Relaxed structures: Li6SiWS8

One point defect at a time was put into Li6SiWS8: Li vacancy (site 2 of 3); S vacancy (4-fold site); W-on-S antisite (4-fold site). The perfect cell has 32 atoms. Its lattice was held, and the atoms relaxed.

A neutral Li vacancy (site 2 of 3) in Li6SiWS8 (P-42m), 32-atom cell, relaxed in PBE:
{"group": "Imm2", "cell": {"a": 8.564, "b": 8.564, "c": 23.861}, "sites": [["Li", "2a", 0, 0, 0.3644], ["Li", "2a", 0, 0, 0.634], ["Li", "2a", 0, 0, 0.8643], ["Li", "8e", 0.2459, 0.2533, 0.7481], ["Li", "8e", 0.2498, 0.2548, 0.5016], ["S", "4c", 0.2053, 0, 0.7997], ["S", "4c", 0.2054, 0, 0.3017], ["S", "4c", 0.2105, 0, 0.0556], ["S", "4c", 0.2112, 0, 0.5533], ["S", "4d", 0, 0.2015, 0.1981], ["S", "4d", 0, 0.2057, 0.6964], ["S", "4d", 0, 0.2119, 0.4469], ["S", "4d", 0, 0.2129, 0.9495], ["Si", "2a", 0, 0, 0.2497], ["Si", "2a", 0, 0, 0.748], ["W", "2a", 0, 0, 0.0029], ["W", "2a", 0, 0, 0.4999]]}

A neutral S vacancy (4-fold site) in Li6SiWS8 (P-42m), 32-atom cell, relaxed in PBE:
31
Lattice="-6.0555 6.0555 0 -6.0555 -6.0555 0 6.0555 0 11.9306" pbc="T T T"
W -6.012 0.044 0.018
S -1.281 1.322 1.236
S -4.733 4.774 1.236
S -4.717 -1.298 1.267
S -7.353 1.339 1.267
Li -0.275 -0.275 2.789
Li -6.124 -0.069 3.055
S -4.844 1.212 4.617
S -1.278 -1.278 4.715
S -7.336 -1.28 4.783
Si -6.041 0.014 5.926
Li -3.186 0.057 5.852
Li -5.999 2.869 5.852
Si -0.343 -0.343 6.277
Li -0.224 3.28 6.274
Li -2.775 5.831 6.274
S -1.202 -4.775 7.168
S 1.243 -1.251 7.194
S -4.775 -1.202 7.168
S -1.251 1.243 7.194
Li -5.955 0.101 8.817
Li 0.142 0.142 8.995
S -1.237 -1.237 10.621
S -4.68 1.375 10.645
S -1.266 4.79 10.59
S 1.377 1.377 10.713
Li 0.033 -2.985 11.899
W -6.015 0.041 11.86
Li -2.985 0.033 11.899
Li 3.07 0.002 11.91
Li 0.002 3.07 11.91
